TaNbS2Te2 (P-6m2)

The starting structure is that of NbS2 (P6_3/mmc), with half of the Nb replaced by Ta and half of the S replaced by Te in one ordered arrangement.

GPAW relaxed the cell in PBE+D3(BJ), with GPAW's PBE PAW data sets, plane waves to 450 eV, Gaussian smearing of 0.1 eV, D3(BJ) dispersion.

Computing times, on virtual CPUs of a shared server
Method | k-points | One run
PBE+D3(BJ) (GPAW) | 13×13×3 | 3.7 min on 2 CPUs
r2SCAN+rVV10 (VASP) | 13×13×3 | not given
One run is the wall time to compute the 6-atom cell from scratch, at fixed geometry with those k-points, plus any analysis of its bands, orbitals and charges, which differs between methods.

The density of states is a broadened average over interpolated bands, and can be 20% or more from the value at the Fermi level itself. The formation energy's elemental references include the S8 molecule.

{"space_group": "P-6m2 (No. 187)", "abc_angstrom": [3.444, 3.444, 12.273], "angles": [90, 90, 120], "sites": [["S", "2i", 0.6667, 0.3333, 0.3774], ["Nb", "1b", 0, 0, 0.5], ["Te", "2h", 0.3333, 0.6667, 0.157], ["Ta", "1a", 0, 0, 0]]}

Property | PBE+D3(BJ)
Formation energy (eV/atom) | −0.739
Volume per atom (Å³) | 21.02
Density of states at E_F (states/eV per atom) | 0.87

It has no band gap in PBE+D3(BJ), and the states at the Fermi level are mainly Ta d, Nb d and Te p.